Relaxed structures: Ge5C

In Ge5C, every Ge atom was replaced by Si or Sn. Each began in the structure of Ge5C, and the atoms and the lattice relaxed within its symmetry.

Ge5C (P3m1), relaxed in PBEsol (VASP):
{"group": "P3m1", "cell": {"a": 3.767, "c": 9.326}, "sites": [["C", "1a", 0, 0, 0.2452], ["Ge", "1a", 0, 0, 0.0322], ["Ge", "1b", "1/3", "2/3", 0.3055], ["Ge", "1b", "1/3", "2/3", 0.5686], ["Ge", "1c", "2/3", "1/3", 0.6693], ["Ge", "1c", "2/3", "1/3", 0.9292]]}

Ge5C (P3m1), relaxed in LDA (GPAW):
{"group": "P3m1", "cell": {"a": 3.739, "c": 9.268}, "sites": [["C", "1a", 0, 0, 0.2458], ["Ge", "1a", 0, 0, 0.0321], ["Ge", "1b", "1/3", "2/3", 0.3056], ["Ge", "1b", "1/3", "2/3", 0.5682], ["Ge", "1c", "2/3", "1/3", 0.6692], ["Ge", "1c", "2/3", "1/3", 0.9291]]}

Ge5C (P3m1), relaxed in SCAN (VASP):
{"group": "P3m1", "cell": {"a": 3.788, "c": 9.343}, "sites": [["C", "1a", 0, 0, 0.2448], ["Ge", "1a", 0, 0, 0.0306], ["Ge", "1b", "1/3", "2/3", 0.3065], ["Ge", "1b", "1/3", "2/3", 0.5696], ["Ge", "1c", "2/3", "1/3", 0.6691], ["Ge", "1c", "2/3", "1/3", 0.9293]]}

Ge5C (P3m1), relaxed in PBE (CP2K):
{"group": "P3m1", "cell": {"a": 3.835, "c": 9.467}, "sites": [["C", "1a", 0, 0, 0.2437], ["Ge", "1a", 0, 0, 0.0319], ["Ge", "1b", "1/3", "2/3", 0.3056], ["Ge", "1b", "1/3", "2/3", 0.5695], ["Ge", "1c", "2/3", "1/3", 0.669], ["Ge", "1c", "2/3", "1/3", 0.9302]]}

Si5C (P3m1), relaxed in PBEsol (VASP):
{"group": "P3m1", "cell": {"a": 3.571, "c": 9.004}, "sites": [["C", "1a", 0, 0, 0.2462], ["Si", "1a", 0, 0, 0.034], ["Si", "1b", "1/3", "2/3", 0.306], ["Si", "1b", "1/3", "2/3", 0.5661], ["Si", "1c", "2/3", "1/3", 0.6695], ["Si", "1c", "2/3", "1/3", 0.9281]]}

Si5C (P3m1), relaxed in SCAN (VASP):
{"group": "P3m1", "cell": {"a": 3.593, "c": 8.947}, "sites": [["C", "1a", 0, 0, 0.2447], ["Si", "1a", 0, 0, 0.0307], ["Si", "1b", "1/3", "2/3", 0.3079], ["Si", "1b", "1/3", "2/3", 0.569], ["Si", "1c", "2/3", "1/3", 0.6686], ["Si", "1c", "2/3", "1/3", 0.929]]}

Sn5C (P3m1), relaxed in PBEsol (VASP):
{"group": "P3m1", "cell": {"a": 4.235, "c": 10.871}, "sites": [["C", "1a", 0, 0, 0.248], ["Sn", "1a", 0, 0, 0.0473], ["Sn", "1b", "1/3", "2/3", 0.2949], ["Sn", "1b", "1/3", "2/3", 0.5577], ["Sn", "1c", "2/3", "1/3", 0.6727], ["Sn", "1c", "2/3", "1/3", 0.9294]]}

Sn5C (P3m1), relaxed in LDA (GPAW):
{"group": "P3m1", "cell": {"a": 4.188, "c": 10.72}, "sites": [["C", "1a", 0, 0, 0.2479], ["Sn", "1a", 0, 0, 0.0465], ["Sn", "1b", "1/3", "2/3", 0.2955], ["Sn", "1b", "1/3", "2/3", 0.5581], ["Sn", "1c", "2/3", "1/3", 0.6726], ["Sn", "1c", "2/3", "1/3", 0.9293]]}

Sn5C (P3m1), relaxed in SCAN (VASP):
{"group": "P3m1", "cell": {"a": 4.272, "c": 10.865}, "sites": [["C", "1a", 0, 0, 0.2474], ["Sn", "1a", 0, 0, 0.045], ["Sn", "1b", "1/3", "2/3", 0.2966], ["Sn", "1b", "1/3", "2/3", 0.5597], ["Sn", "1c", "2/3", "1/3", 0.6719], ["Sn", "1c", "2/3", "1/3", 0.9293]]}

Sn5C (P3m1), relaxed in PBE (CP2K):
{"group": "P3m1", "cell": {"a": 4.355, "c": 10.996}, "sites": [["C", "1a", 0, 0, 0.2455], ["Sn", "1a", 0, 0, 0.0446], ["Sn", "1b", "1/3", "2/3", 0.2967], ["Sn", "1b", "1/3", "2/3", 0.5613], ["Sn", "1c", "2/3", "1/3", 0.6711], ["Sn", "1c", "2/3", "1/3", 0.9308]]}

Si5C (P3m1), held on the lattice of Ge5C, relaxed in PBEsol (VASP):
{"group": "P3m1", "cell": {"a": 3.767, "c": 9.326}, "sites": [["C", "1a", 0, 0, 0.241], ["Si", "1a", 0, 0, 0.0312], ["Si", "1b", "1/3", "2/3", 0.307], ["Si", "1b", "1/3", "2/3", 0.571], ["Si", "1c", "2/3", "1/3", 0.6682], ["Si", "1c", "2/3", "1/3", 0.9316]]}

Si5C (P3m1), held on the lattice of Ge5C, relaxed in LDA (GPAW):
{"group": "P3m1", "cell": {"a": 3.739, "c": 9.269}, "sites": [["C", "1a", 0, 0, 0.2411], ["Si", "1a", 0, 0, 0.0313], ["Si", "1b", "1/3", "2/3", 0.3071], ["Si", "1b", "1/3", "2/3", 0.5707], ["Si", "1c", "2/3", "1/3", 0.6682], ["Si", "1c", "2/3", "1/3", 0.9316]]}

Si5C (P3m1), held on the lattice of Ge5C, relaxed in SCAN (VASP):
{"group": "P3m1", "cell": {"a": 3.788, "c": 9.342}, "sites": [["C", "1a", 0, 0, 0.2396], ["Si", "1a", 0, 0, 0.0299], ["Si", "1b", "1/3", "2/3", 0.3084], ["Si", "1b", "1/3", "2/3", 0.5722], ["Si", "1c", "2/3", "1/3", 0.6676], ["Si", "1c", "2/3", "1/3", 0.9322]]}

Si5C (P3m1), held on the lattice of Ge5C, relaxed in PBE (CP2K):
{"group": "P3m1", "cell": {"a": 3.835, "c": 9.467}, "sites": [["C", "1a", 0, 0, 0.2384], ["Si", "1a", 0, 0, 0.0304], ["Si", "1b", "1/3", "2/3", 0.3074], ["Si", "1b", "1/3", "2/3", 0.5727], ["Si", "1c", "2/3", "1/3", 0.6681], ["Si", "1c", "2/3", "1/3", 0.933]]}
